Relaxed structures: CsAcTeSe

A uniaxial stress strained CsAcTeSe along [11-20]. Positive strain is tensile. Indices refer to the conventional cell of the ordered crystal (R3m). The atoms and the rest of the lattice relaxed, so that the only stress is the imposed one.

CsAcTeSe (R3m), relaxed in rev-vdW-DF2 (VASP):
{"group": "R3m", "cell": {"a": 4.694, "c": 26.196}, "sites": [["Ac", "3a", 0, 0, 0.1737], ["Cs", "3a", 0, 0, 0.9966], ["Se", "3a", 0, 0, 0.5678], ["Te", "3a", 0, 0, 0.7665]]}

CsAcTeSe (R3m), relaxed in r2SCAN+D4 (our DFT code):
{"group": "R3m", "cell": {"a": 4.718, "c": 26.325}, "sites": [["Ac", "3a", 0, 0, 0.8263], ["Cs", "3a", 0, 0, 0.0033], ["Se", "3a", 0, 0, 0.4326], ["Te", "3a", 0, 0, 0.233]]}

CsAcTeSe (R3m), -1% uniaxial strain along [11-20], relaxed in r2SCAN (our DFT code):
{"group": "Cm", "cell": {"a": 8.23, "b": 4.689, "c": 9.25, "beta": 107.32}, "sites": [["Ac", "2a", 0.1739, 0, 0.5208], ["Cs", "2a", 0.4955, 0.5, 0.9902], ["Se", "2a", 0.0666, 0.5, 0.7014], ["Te", "2a", 0.2687, 0.5, 0.3016]]}

CsAcTeSe (R3m), -1% uniaxial strain along [11-20], relaxed in PBEsol (our DFT code):
{"group": "Cm", "cell": {"a": 8.112, "b": 4.621, "c": 9.083, "beta": 107.41}, "sites": [["Ac", "2a", 0.1741, 0, 0.5214], ["Cs", "2a", 0.4956, 0.5, 0.9905], ["Se", "2a", 0.0669, 0.5, 0.7027], ["Te", "2a", 0.2681, 0.5, 0.2995]]}

CsAcTeSe (R3m), -0.5% uniaxial strain along [11-20], relaxed in r2SCAN (our DFT code):
{"group": "Cm", "cell": {"a": 8.217, "b": 4.713, "c": 9.237, "beta": 107.28}, "sites": [["Ac", "2a", 0.1738, 0, 0.5209], ["Cs", "2a", 0.4961, 0.5, 0.9902], ["Se", "2a", 0.0668, 0.5, 0.7012], ["Te", "2a", 0.268, 0.5, 0.3018]]}

CsAcTeSe (R3m), -0.5% uniaxial strain along [11-20], relaxed in PBEsol (our DFT code):
{"group": "Cm", "cell": {"a": 8.099, "b": 4.645, "c": 9.07, "beta": 107.36}, "sites": [["Ac", "2a", 0.326, 0.5, 0.4786], ["Cs", "2a", 0.0038, 0, 0.0096], ["Se", "2a", 0.4329, 0, 0.2975], ["Te", "2a", 0.2326, 0, 0.7002]]}

CsAcTeSe (R3m), +0.5% uniaxial strain along [11-20], relaxed in r2SCAN (our DFT code):
{"group": "Cm", "cell": {"a": 8.191, "b": 4.76, "c": 9.213, "beta": 107.21}, "sites": [["Ac", "2a", 0.1735, 0, 0.521], ["Cs", "2a", 0.4973, 0.5, 0.9901], ["Se", "2a", 0.0672, 0.5, 0.7008], ["Te", "2a", 0.2666, 0.5, 0.3022]]}

CsAcTeSe (R3m), +0.5% uniaxial strain along [11-20], relaxed in PBEsol (our DFT code):
{"group": "Cm", "cell": {"a": 8.072, "b": 4.691, "c": 9.043, "beta": 107.27}, "sites": [["Ac", "2a", 0.1737, 0, 0.5215], ["Cs", "2a", 0.4974, 0.5, 0.9904], ["Se", "2a", 0.0677, 0.5, 0.702], ["Te", "2a", 0.2659, 0.5, 0.3002]]}

CsAcTeSe (R3m), +1% uniaxial strain along [11-20], relaxed in r2SCAN (our DFT code):
{"group": "Cm", "cell": {"a": 8.177, "b": 4.784, "c": 9.201, "beta": 107.17}, "sites": [["Ac", "2a", 0.1734, 0, 0.521], ["Cs", "2a", 0.498, 0.5, 0.9901], ["Se", "2a", 0.0674, 0.5, 0.7006], ["Te", "2a", 0.2659, 0.5, 0.3024]]}

CsAcTeSe (R3m), +1% uniaxial strain along [11-20], relaxed in PBEsol (our DFT code):
{"group": "Cm", "cell": {"a": 8.058, "b": 4.715, "c": 9.03, "beta": 107.22}, "sites": [["Ac", "2a", 0.1735, 0, 0.5215], ["Cs", "2a", 0.498, 0.5, 0.9903], ["Se", "2a", 0.068, 0.5, 0.7018], ["Te", "2a", 0.2652, 0.5, 0.3004]]}

CsAcTeSe (R3m), +1% uniaxial strain along [11-20], relaxed in rev-vdW-DF2 (VASP):
{"group": "Cm", "cell": {"a": 8.102, "b": 4.741, "c": 9.116, "beta": 107.15}, "sites": [["Ac", "2a", 0.1734, 0, 0.5213], ["Cs", "2a", 0.4981, 0.5, 0.9899], ["Se", "2a", 0.0683, 0.5, 0.7031], ["Te", "2a", 0.2649, 0.5, 0.2999]]}

CsAcTeSe (R3m), +1% uniaxial strain along [11-20], relaxed in r2SCAN+D4 (our DFT code):
{"group": "Cm", "cell": {"a": 8.145, "b": 4.766, "c": 9.163, "beta": 107.17}, "sites": [["Ac", "2a", 0.1734, 0, 0.5211], ["Cs", "2a", 0.498, 0.5, 0.99], ["Se", "2a", 0.0678, 0.5, 0.7016], ["Te", "2a", 0.2655, 0.5, 0.3013]]}

CsAcTeSe (R3m), +1% uniaxial strain along [11-20], other dimensions held, relaxed in r2SCAN (our DFT code):
{"group": "Cm", "cell": {"a": 8.204, "b": 4.784, "c": 9.225, "beta": 107.24}, "sites": [["Ac", "2a", 0.1735, 0, 0.521], ["Cs", "2a", 0.4977, 0.5, 0.9902], ["Se", "2a", 0.0672, 0.5, 0.7001], ["Te", "2a", 0.2664, 0.5, 0.3029]]}

CsAcTeSe (R3m), +1% uniaxial strain along [11-20], other dimensions held, relaxed in PBEsol (our DFT code):
{"group": "Cm", "cell": {"a": 8.085, "b": 4.715, "c": 9.056, "beta": 107.31}, "sites": [["Ac", "2a", 0.1736, 0, 0.5215], ["Cs", "2a", 0.4977, 0.5, 0.9904], ["Se", "2a", 0.0678, 0.5, 0.7012], ["Te", "2a", 0.2656, 0.5, 0.3009]]}
